Crystal record: CdHg3Cl8 (P-42m)

This crystal was built from CdHg3I8 (P-42m; itself made from HgI2 by substitution) by replacing I by Cl.

How was it computed?
PBE+D3(BJ): plane-wave DFT (VASP), gave the structure
HSE06@PBE: hybrid DFT (GPAW), at the PBE+D3(BJ) geometry
PET-OMat-S+D3(BJ): machine-learned potential, relaxed for itself

Computing times, on virtual CPUs of a shared server
Method | k-points | One run
PBE+D3(BJ) (VASP) | 5×5×2 | not given
r2SCAN+D3(BJ) (VASP) | 5×5×2 | not given
HSE06@PBE (GPAW) | 3×3×1 | 1.8 min on 4 CPUs
PET-OMat-S+D3(BJ) | n/a | under 1 s on 1 CPU
One run is the wall time to compute the 12-atom cell from scratch, at fixed geometry with those k-points, plus any analysis of its bands, orbitals and charges, which differs between methods.

The cell's proportions changed by 27% as it relaxed. A machine-learned potential finds that this structure, once disturbed, distorts and gains at least 28 meV per atom. Spin-orbit coupling is left out of the properties listed below, though the crystal holds Hg.

What does the calculation predict?
Band gap (eV): PBE+D3(BJ) gives 1.82, HSE06@PBE gives 3.10
Formation energy (eV/atom): PBE+D3(BJ) gives −0.756, PET-OMat-S+D3(BJ) gives −0.917
Volume per atom (Å³): PBE+D3(BJ) gives 27.87, PET-OMat-S+D3(BJ) gives 27.85
Harmonic-mean electron mass (m_e): PBE+D3(BJ) gives 0.318

In PBE+D3(BJ) the gap is direct; the valence edge is mainly Cl p; the conduction edge is mainly Hg s and Cl p.

What is known of its stability?
At 0 K, PET-OMat-S+D3(BJ) finds a vibration that is very soft or unstable.

Where are the atoms?
The crystal is tetragonal (P-42m). Its primitive cell in fractional coordinates:
a, b, c = 5.978, 5.978, 9.359 Å; α, β, γ = 90°, 90°, 90°
Cd 0 0 0
Cl 0.2473 0.7527 0.1472
Cl 0.2501 0.7499 0.6505
Cl 0.7499 0.7499 0.3495
Cl 0.7527 0.7527 0.8528
Cl 0.7527 0.2473 0.1472
Cl 0.7499 0.2501 0.6505
Cl 0.2501 0.2501 0.3495
Cl 0.2473 0.2473 0.8528
Hg 0 0.5 0.5
Hg 0.5 0 0.5
Hg 0.5 0.5 0